Relaxed structures: AlBP2

In AlBP2, every P atom was replaced by N or As. Each began in the structure of AlBP2, and the atoms and the lattice relaxed within its symmetry.

AlBP2 (R3m), relaxed in LDA (VASP):
{"group": "R3m", "cell": {"a": 3.487, "c": 17.768}, "sites": [["Al", "3a", 0, 0, 0.5019], ["B", "3a", 0, 0, 0.0017], ["P", "3a", 0, 0, 0.1117], ["P", "3a", 0, 0, 0.6346]]}

AlBP2 (R3m), relaxed in PW91 (GPAW):
{"group": "R3m", "cell": {"a": 3.54, "c": 17.925}, "sites": [["Al", "3a", 0, 0, 0.4986], ["B", "3a", 0, 0, 0.998], ["P", "3a", 0, 0, 0.3657], ["P", "3a", 0, 0, 0.8877]]}

AlBP2 (R3m), relaxed in r2SCAN+D3(BJ) (GPAW):
{"group": "R3m", "cell": {"a": 3.514, "c": 17.806}, "sites": [["Al", "3a", 0, 0, 0.4985], ["B", "3a", 0, 0, 0.9981], ["P", "3a", 0, 0, 0.3659], ["P", "3a", 0, 0, 0.8875]]}

AlBP2 (R3m), relaxed in optB88-vdW (SIESTA):
{"group": "R3m", "cell": {"a": 3.57, "c": 18.019}, "sites": [["Al", "3a", 0, 0, 0.4988], ["B", "3a", 0, 0, 0.9979], ["P", "3a", 0, 0, 0.3661], ["P", "3a", 0, 0, 0.8871]]}

AlBN2 (R3m), relaxed in LDA (VASP):
{"group": "R3m", "cell": {"a": 2.828, "c": 13.935}, "sites": [["Al", "3a", 0, 0, 0.5006], ["B", "3a", 0, 0, 0.9956], ["N", "3a", 0, 0, 0.3664], ["N", "3a", 0, 0, 0.8873]]}

AlBN2 (R3m), relaxed in PW91 (GPAW):
{"group": "R3m", "cell": {"a": 2.868, "c": 14.077}, "sites": [["Al", "3a", 0, 0, 0.4991], ["B", "3a", 0, 0, 0.0047], ["N", "3a", 0, 0, 0.1127], ["N", "3a", 0, 0, 0.6334]]}

AlBAs2 (R3m), relaxed in LDA (VASP):
{"group": "R3m", "cell": {"a": 3.655, "c": 18.499}, "sites": [["Al", "3a", 0, 0, 0.5014], ["As", "3a", 0, 0, 0.1131], ["As", "3a", 0, 0, 0.6338], ["B", "3a", 0, 0, 0.0018]]}

AlBAs2 (R3m), relaxed in PW91 (GPAW):
{"group": "R3m", "cell": {"a": 3.718, "c": 18.719}, "sites": [["Al", "3a", 0, 0, 0.4992], ["As", "3a", 0, 0, 0.3665], ["As", "3a", 0, 0, 0.8865], ["B", "3a", 0, 0, 0.9979]]}

AlBAs2 (R3m), relaxed in r2SCAN+D3(BJ) (GPAW):
{"group": "R3m", "cell": {"a": 3.679, "c": 18.526}, "sites": [["Al", "3a", 0, 0, 0.499], ["As", "3a", 0, 0, 0.3667], ["As", "3a", 0, 0, 0.8863], ["B", "3a", 0, 0, 0.998]]}

AlBAs2 (R3m), relaxed in optB88-vdW (SIESTA):
{"group": "R3m", "cell": {"a": 3.748, "c": 18.787}, "sites": [["Al", "3a", 0, 0, 0.4994], ["As", "3a", 0, 0, 0.3669], ["As", "3a", 0, 0, 0.8858], ["B", "3a", 0, 0, 0.9979]]}

AlBAs2 (R3m), held on the lattice of AlBP2, relaxed in LDA (VASP):
{"group": "R3m", "cell": {"a": 3.487, "c": 17.768}, "sites": [["Al", "3a", 0, 0, 0.4967], ["As", "3a", 0, 0, 0.3658], ["As", "3a", 0, 0, 0.8879], ["B", "3a", 0, 0, 0.9997]]}

AlBAs2 (R3m), held on the lattice of AlBP2, relaxed in PW91 (GPAW):
{"group": "R3m", "cell": {"a": 3.54, "c": 17.924}, "sites": [["Al", "3a", 0, 0, 0.4972], ["As", "3a", 0, 0, 0.366], ["As", "3a", 0, 0, 0.8873], ["B", "3a", 0, 0, 0.9995]]}
